Relaxed structures: Ge2Sb2Te5

Shear strain was applied to Ge2Sb2Te5 between [11-20] and [0001]. The strain is the decrease of the right angle between them, in hundredths of a radian. Indices refer to the conventional cell of the ordered crystal (P-3m1). Only the atoms relaxed in the strained cells.

Ge2Sb2Te5 (P-3m1), relaxed in rev-vdW-DF2 (VASP):
{"group": "P-3m1", "cell": {"a": 4.276, "c": 17.128}, "sites": [["Ge", "2d", "1/3", "2/3", 0.1005], ["Sb", "2c", 0, 0, 0.3168], ["Te", "1a", 0, 0, 0], ["Te", "2d", "1/3", "2/3", 0.4178], ["Te", "2d", "1/3", "2/3", 0.8014]]}

Ge2Sb2Te5 (P-3m1), +1.8% shear strain between [11-20] and [0001], relaxed in rev-vdW-DF2 (VASP):
{"group": "P-1", "cell": {"a": 4.276, "b": 4.276, "c": 17.139, "alpha": 90.52, "beta": 90.52, "gamma": 120.0}, "sites": [["Ge", "2i", 0.3383, 0.6708, 0.1004], ["Sb", "2i", 0.0145, 0.0123, 0.3164], ["Te", "1a", 0, 0, 0], ["Te", "2i", 0.3255, 0.66, 0.8016], ["Te", "2i", 0.352, 0.6832, 0.4173]]}

Ge2Sb2Te5 (P-3m1), +3.6% shear strain between [11-20] and [0001], relaxed in rev-vdW-DF2 (VASP):
{"group": "P-1", "cell": {"a": 4.276, "b": 4.276, "c": 17.141, "alpha": 91.03, "beta": 91.03, "gamma": 119.99}, "sites": [["Ge", "2i", 0.3448, 0.675, 0.1001], ["Sb", "2i", 0.0346, 0.0261, 0.3155], ["Te", "1a", 0, 0, 0], ["Te", "2i", 0.3146, 0.6524, 0.8022], ["Te", "2i", 0.3762, 0.7014, 0.4163]]}

Ge2Sb2Te5 (P-3m1), +5.4% shear strain between [11-20] and [0001], relaxed in rev-vdW-DF2 (VASP):
{"group": "P-1", "cell": {"a": 4.276, "b": 4.276, "c": 17.144, "alpha": 91.55, "beta": 91.55, "gamma": 119.98}, "sites": [["Ge", "2i", 0.3528, 0.6795, 0.0996], ["Sb", "2i", 0.0613, 0.042, 0.314], ["Te", "1a", 0, 0, 0], ["Te", "2i", 0.2995, 0.643, 0.8031], ["Te", "2i", 0.4083, 0.7229, 0.4146]]}
